Trigonal Ag4Pb from first principles

Ag4Pb was modelled from Cu4Sn (R-3m; itself made from Ag4In by substitution) by replacing Cu by Ag, then replacing Sn by Pb.

The DFT code relaxed the cell in PBEsol, with the DFT code's soft PAW datasets, plane waves to 420 eV, Gaussian smearing of 0.1 eV. A copy was also relaxed with the hybrid HSE06 and the machine-learned potential MACE-MPA-0.

Computing times, on virtual CPUs of a shared AMD EPYC server
Method | k-points | One run
PBEsol | 15×15×15 | 86 s on 1 CPU
r2SCAN | 15×15×15 | 78 s on 1 CPU
HSE06 | 12×12×12 | 40 s on 16 CPUs
MACE-MPA-0 | n/a | under 1 s on 1 CPU
One run is the wall time to compute the 5-atom cell from scratch, at fixed geometry with those k-points, plus any analysis of its bands, orbitals and charges, which differs between methods.

A machine-learned potential finds that this structure, once disturbed, distorts and gains at least 52 meV per atom. PBEsol: This metal's shear constants change too much with the k-mesh or smearing to give. HSE06 tends to make a metal's bands too wide and its moments too large, so a GGA is often nearer to measurement. The density of states is a broadened average over interpolated bands, and can be 20% or more from the value at the Fermi level itself.

Formation energy (eV/atom): PBEsol gives 0.140, HSE06 gives 0.111, MACE-MPA-0 gives 0.115
Volume per atom (Å³): PBEsol gives 19.29, HSE06 gives 20.55, MACE-MPA-0 gives 20.90
Bulk modulus (GPa): PBEsol gives 85, MACE-MPA-0 gives 55
Density of states at E_F (states/eV per atom): PBEsol gives 0.28, HSE06 gives 0.30
Highest phonon at Γ (cm⁻¹): PBEsol gives 174, MACE-MPA-0 gives 144

It has no band gap in PBEsol. It has none in HSE06 either.

At 0 K, PBEsol finds no imaginary vibration at the zone centre. In PBEsol it is unstable against its elements.

The crystal is trigonal (R-3m). Its primitive cell in extended XYZ format, in Å:
5
Lattice="3.0812 0 0 -1.5406 -2.6684 0 0 1.7789 -11.7293" pbc="T T T"
Ag 0 -1.779 -2.582
Ag 1.541 -0.889 -4.769
Ag 0 0 -6.96
Ag 1.541 0.889 -9.147
Pb 0 0 0